Relaxed structures: WMoGe2Si2

In WMoGe2Si2, one W atom in 6 was replaced by Mn or Zr. All runs used one cell of 36 atoms, in which the atoms and the lattice relaxed.

WMoGe2Si2 (Amm2), relaxed in HSE06:
{"group": "Amm2", "cell": {"a": 4.602, "b": 4.605, "c": 7.976}, "sites": [["Ge", "2a", 0, 0, 0.3363], ["Ge", "2b", 0.5, 0, 0.1634], ["Mo", "2a", 0, 0, 0.996], ["Si", "2a", 0, 0, 0.663], ["Si", "2b", 0.5, 0, 0.8374], ["W", "2b", 0.5, 0, 0.504]]}

Mn substituting for W in WMoGe2Si2 (Amm2), 1 in 6, spin-polarized, relaxed in r2SCAN:
{"group": "Imm2", "cell": {"a": 9.213, "b": 13.836, "c": 7.976}, "sites": [["Ge", "2a", 0, 0, 0.0851], ["Ge", "2b", 0, 0.5, 0.5845], ["Ge", "4c", 0.2454, 0.5, 0.4103], ["Ge", "4d", 0, 0.167, 0.5858], ["Ge", "4d", 0, 0.3373, 0.0906], ["Ge", "8e", 0.2499, 0.1667, 0.4149], ["Mn", "2b", 0, 0.5, 0.2445], ["Mo", "4c", 0.2488, 0.5, 0.754], ["Mo", "8e", 0.2488, 0.1675, 0.7538], ["Si", "2a", 0, 0, 0.4132], ["Si", "2b", 0, 0.5, 0.9144], ["Si", "4c", 0.2477, 0.5, 0.0885], ["Si", "4d", 0, 0.1673, 0.9146], ["Si", "4d", 0, 0.3344, 0.4119], ["Si", "8e", 0.2493, 0.1666, 0.0854], ["W", "2a", 0, 0, 0.7461], ["W", "4d", 0, 0.1669, 0.2459], ["W", "4d", 0, 0.334, 0.7461]]}

Mn substituting for W in WMoGe2Si2 (Amm2), 1 in 6, spin-polarized, relaxed in PBEsol:
{"group": "Imm2", "cell": {"a": 9.159, "b": 13.753, "c": 7.979}, "sites": [["Ge", "2a", 0, 0, 0.4158], ["Ge", "2b", 0, 0.5, 0.9147], ["Ge", "4c", 0.2458, 0, 0.5879], ["Ge", "4d", 0, 0.163, 0.9111], ["Ge", "4d", 0, 0.3332, 0.4142], ["Ge", "8e", 0.2497, 0.3331, 0.5852], ["Mn", "2a", 0, 0, 0.7572], ["Mo", "4c", 0.2483, 0, 0.2455], ["Mo", "8e", 0.2485, 0.1659, 0.7458], ["Si", "2a", 0, 0, 0.0841], ["Si", "2b", 0, 0.5, 0.5866], ["Si", "4c", 0.2473, 0, 0.9125], ["Si", "4d", 0, 0.1653, 0.5871], ["Si", "4d", 0, 0.333, 0.0856], ["Si", "8e", 0.2495, 0.3334, 0.9146], ["W", "2b", 0, 0.5, 0.2543], ["W", "4d", 0, 0.1664, 0.254], ["W", "4d", 0, 0.3329, 0.7547]]}

Zr substituting for W in WMoGe2Si2 (Amm2), 1 in 6, relaxed in r2SCAN:
{"group": "Imm2", "cell": {"a": 9.276, "b": 13.927, "c": 8.054}, "sites": [["Ge", "2a", 0, 0, 0.0852], ["Ge", "2b", 0, 0.5, 0.5886], ["Ge", "4c", 0.2467, 0, 0.9151], ["Ge", "4d", 0, 0.1657, 0.5864], ["Ge", "4d", 0, 0.3306, 0.0858], ["Ge", "8e", 0.2496, 0.3335, 0.9136], ["Mo", "4c", 0.2481, 0, 0.253], ["Mo", "8e", 0.2485, 0.1675, 0.7541], ["Si", "2a", 0, 0, 0.4128], ["Si", "2b", 0, 0.5, 0.9084], ["Si", "4c", 0.2437, 0, 0.5844], ["Si", "4d", 0, 0.1669, 0.9138], ["Si", "4d", 0, 0.3287, 0.4155], ["Si", "8e", 0.2495, 0.1667, 0.0868], ["W", "2a", 0, 0, 0.746], ["W", "4d", 0, 0.1653, 0.2465], ["W", "4d", 0, 0.331, 0.7462], ["Zr", "2b", 0, 0.5, 0.2476]]}

Zr substituting for W in WMoGe2Si2 (Amm2), 1 in 6, relaxed in PBEsol:
{"group": "Imm2", "cell": {"a": 9.23, "b": 13.857, "c": 8.052}, "sites": [["Ge", "2a", 0, 0, 0.412], ["Ge", "2b", 0, 0.5, 0.9151], ["Ge", "4c", 0.2472, 0.5, 0.0847], ["Ge", "4d", 0, 0.169, 0.9144], ["Ge", "4d", 0, 0.3342, 0.4139], ["Ge", "8e", 0.2496, 0.1665, 0.0859], ["Mo", "4c", 0.2481, 0.5, 0.7469], ["Mo", "8e", 0.2485, 0.3325, 0.2459], ["Si", "2a", 0, 0, 0.0906], ["Si", "2b", 0, 0.5, 0.587], ["Si", "4c", 0.2446, 0.5, 0.4158], ["Si", "4d", 0, 0.1708, 0.5845], ["Si", "4d", 0, 0.3331, 0.0859], ["Si", "8e", 0.2497, 0.3334, 0.9136], ["W", "2b", 0, 0.5, 0.254], ["W", "4d", 0, 0.1688, 0.2538], ["W", "4d", 0, 0.3346, 0.7536], ["Zr", "2a", 0, 0, 0.7524]]}

Zr substituting for W in WMoGe2Si2 (Amm2), 1 in 6, relaxed in HSE06:
{"group": "Imm2", "cell": {"a": 9.24, "b": 13.878, "c": 8.038}, "sites": [["Ge", "2a", 0, 0, 0.0853], ["Ge", "2b", 0, 0.5, 0.5883], ["Ge", "4c", 0.2469, 0, 0.9151], ["Ge", "4d", 0, 0.1658, 0.5864], ["Ge", "4d", 0, 0.3306, 0.0858], ["Ge", "8e", 0.2497, 0.3335, 0.9137], ["Mo", "4c", 0.2483, 0, 0.253], ["Mo", "8e", 0.2487, 0.1674, 0.754], ["Si", "2a", 0, 0, 0.4123], ["Si", "2b", 0, 0.5, 0.9088], ["Si", "4c", 0.244, 0, 0.5849], ["Si", "4d", 0, 0.1668, 0.9133], ["Si", "4d", 0, 0.3289, 0.4149], ["Si", "8e", 0.2495, 0.1667, 0.087], ["W", "2a", 0, 0, 0.746], ["W", "4d", 0, 0.1653, 0.2465], ["W", "4d", 0, 0.331, 0.7463], ["Zr", "2b", 0, 0.5, 0.2476]]}
